Monoclinic Nb6Pt3Cu2Ni from first principles

This crystal was derived from Nb2PtNi (P4/mmm) by replacing 66.7% of the Ni by Cu in an ordered pattern.

We optimised the atoms and lattice with plane-wave r2SCAN in our DFT code, keeping the symmetry. For comparison we relaxed it with PBEsol (our DFT code), the machine-learned potential PET-OMat-S and vdW-DF2 (VASP).

Computing times, on virtual CPUs of a shared AMD EPYC server
Method | k-points | One run
r2SCAN (our DFT code) | 7×7×5 | 3 min on 1 CPU
PBEsol (our DFT code) | 7×7×5 | 96 s on 1 CPU
vdW-DF2 (VASP) | 7×7×5 | not given
r2SCAN+rVV10 (our DFT code) | 7×7×5 | 71 s on 2 CPUs
PET-OMat-S | n/a | under 1 s on 1 CPU
One run is the wall time to compute the 12-atom cell from scratch, at fixed geometry with those k-points, plus any analysis of its bands, orbitals and charges, which differs between methods.

The properties listed below are for a state with no moment on Ni. vdW-DF2 is the second nonlocal van der Waals functional, made for molecules. The density of states is a broadened average over interpolated bands, and can be 20% or more from the value at the Fermi level itself.

{"space_group": "C2/m (No. 12)", "abc_angstrom": [9.785, 5.521, 6.848], "angles": [90, 91.78, 90], "sites": [["Cu", "4i", 0.3326, 0, 0.164], ["Ni", "2c", 0, 0, 0.5], ["Nb", "8j", 0.0832, 0.2491, 0.1684], ["Nb", "4f", 0.25, 0.25, 0.5], ["Pt", "2d", 0, 0.5, 0.5], ["Pt", "4i", 0.1657, 0, 0.8315]]}

Formation energy (eV/atom): r2SCAN gives −0.370, PBEsol gives −0.355, PET-OMat-S gives −0.319, vdW-DF2 gives −0.317
Volume per atom (Å³): r2SCAN gives 15.41, PBEsol gives 15.10, PET-OMat-S gives 15.74, vdW-DF2 gives 16.87
Bulk modulus (GPa): PBEsol gives 222, PET-OMat-S gives 187
Density of states within 0.4 eV of E_F (states/eV per atom): r2SCAN gives 0.66, PBEsol gives 0.69, vdW-DF2 gives 0.84
Shear modulus (GPa): PBEsol gives 86, PET-OMat-S gives 78
Debye temperature from elasticity (K): PBEsol gives 359, PET-OMat-S gives 343

It has no band gap in r2SCAN.

At 0 K, r2SCAN finds no imaginary vibration at the zone centre.